Crystal record: LaMn2Sb2 (P-3m1)

This crystal was derived from YbCd2Sb2 (P-3m1) by replacing Cd by Mn, then replacing Yb by La.

How was it computed?
PBEsol: plane-wave DFT (our DFT code), gave the structure
HSE06: hybrid DFT (our DFT code), relaxed for itself
r2SCAN+SOC: meta-GGA DFT (VASP), at the PBEsol geometry
MACE-MPA-0: machine-learned potential, relaxed for itself

Computing times, on virtual CPUs of a shared AMD EPYC server
Method | k-points | One run
PBEsol (our DFT code) | 10×10×5 | 1.7 min on 1 CPU
r2SCAN+SOC (VASP) | 10×10×5 | not given
r2SCAN (our DFT code) | 10×10×5 | 1.7 min on 1 CPU
HSE06 (our DFT code) | 8×8×4 | 2.8 min on 8 CPUs
MACE-MPA-0 | n/a | under 1 s on 1 CPU
PBEsol+DMFT (w2dynamics) | 10×10×6 | not given
One run is the wall time to compute the 5-atom cell from scratch, at fixed geometry with those k-points, plus any analysis of its bands, orbitals and charges, which differs between methods. DMFT's k-points and times are for primitive cells, which can have fewer atoms, and one run covers its bands and all the iterations of its loop.

The formation energy's elemental references include antiferromagnetic fcc Mn. HSE06 tends to make a metal's bands too wide and its moments too large, so a GGA is often nearer to measurement. The density of states is a broadened average over interpolated bands, and can be 20% or more from the value at the Fermi level itself. Bulk LaMn2Sb2 was computed with one antiparallel order, which can lower its symmetry. At its relaxed geometry under PBEsol, the parallel order ends about 215 meV per magnetic atom higher, and no other order was tried.

Where are the atoms?
Trigonal, P-3m1 (No. 164), with a = 4.428 Å, c = 7.269 Å
Mn 2d (1/3, 2/3, 0.375)
Sb 2d (2/3, 1/3, 0.267)
La 1a (0, 0, 0)

What is known of its stability?
At 0 K, PBEsol finds no imaginary vibration at the zone centre.

What does the calculation predict?
Property | PBEsol | HSE06 | r2SCAN+SOC | MACE-MPA-0
Formation energy (eV/atom) | −0.281 | −0.731 | n/a | −0.283
Volume per atom (Å³) | 24.68 | 27.41 | n/a | 26.28
Bulk modulus (GPa) | 63 | n/a | n/a | 39
Density of states at E_F (states/eV per atom) | 0.60 | 0.41 | 0.49 | n/a
Shear modulus (GPa) | 27 | n/a | n/a | 12
Debye temperature from elasticity (K) | 229 | n/a | n/a | 158
Highest phonon at Γ (cm⁻¹) | 224 | n/a | n/a | 166

It has no band gap in PBEsol, and the states at the Fermi level are mainly Mn d. It has none in HSE06 either. Dynamical mean-field theory (PBEsol+DMFT in w2dynamics; U = 6 eV and J = 0.76 eV on Mn d; a static U of 2 eV on Sb p; no 4f states) describes the paramagnet at 600 K. Such results depend on U and J, and some true Mott insulators stay metals. The paramagnet is a metal whose carriers scatter strongly off the large moments of Mn, so no mass enhancement is given. It has unscreened d moments of up to 3.7 μB.